Relaxed structures: Si5C4Sn

Hydrostatic pressure was applied to Si5C4Sn. The atoms and the lattice relaxed at each pressure.

Si5C4Sn (R3m), at 5 GPa, relaxed in PBEsol (VASP):
{"group": "R3m", "cell": {"a": 3.268, "c": 42.83}, "sites": [["C", "3a", 0, 0, 0.2974], ["C", "3a", 0, 0, 0.5068], ["C", "3a", 0, 0, 0.7459], ["C", "3a", 0, 0, 0.9539], ["Si", "3a", 0, 0, 0.0917], ["Si", "3a", 0, 0, 0.3408], ["Si", "3a", 0, 0, 0.5492], ["Si", "3a", 0, 0, 0.7018], ["Si", "3a", 0, 0, 0.9105], ["Sn", "3a", 0, 0, 0.152]]}

Si5C4Sn (R3m), at 10 GPa, relaxed in PBEsol (VASP):
{"group": "R3m", "cell": {"a": 3.176, "c": 43.227}, "sites": [["C", "3a", 0, 0, 0.0463], ["C", "3a", 0, 0, 0.2538], ["C", "3a", 0, 0, 0.4931], ["C", "3a", 0, 0, 0.7026], ["Si", "3a", 0, 0, 0.0892], ["Si", "3a", 0, 0, 0.2971], ["Si", "3a", 0, 0, 0.4518], ["Si", "3a", 0, 0, 0.6596], ["Si", "3a", 0, 0, 0.9079], ["Sn", "3a", 0, 0, 0.8489]]}

Si5C4Sn (R3m), at 15 GPa, relaxed in PBEsol (VASP):
{"group": "R3m", "cell": {"a": 2.835, "c": 49.193}, "sites": [["C", "3a", 0, 0, 0.2969], ["C", "3a", 0, 0, 0.506], ["C", "3a", 0, 0, 0.748], ["C", "3a", 0, 0, 0.9547], ["Si", "3a", 0, 0, 0.0944], ["Si", "3a", 0, 0, 0.3362], ["Si", "3a", 0, 0, 0.5424], ["Si", "3a", 0, 0, 0.7095], ["Si", "3a", 0, 0, 0.9153], ["Sn", "3a", 0, 0, 0.1465]]}

Si5C4Sn (R3m), at 20 GPa, relaxed in PBEsol (VASP):
{"group": "R3m", "cell": {"a": 2.809, "c": 48.8}, "sites": [["C", "3a", 0, 0, 0.0453], ["C", "3a", 0, 0, 0.2523], ["C", "3a", 0, 0, 0.4937], ["C", "3a", 0, 0, 0.7032], ["Si", "3a", 0, 0, 0.0848], ["Si", "3a", 0, 0, 0.2907], ["Si", "3a", 0, 0, 0.4573], ["Si", "3a", 0, 0, 0.6637], ["Si", "3a", 0, 0, 0.9055], ["Sn", "3a", 0, 0, 0.8536]]}
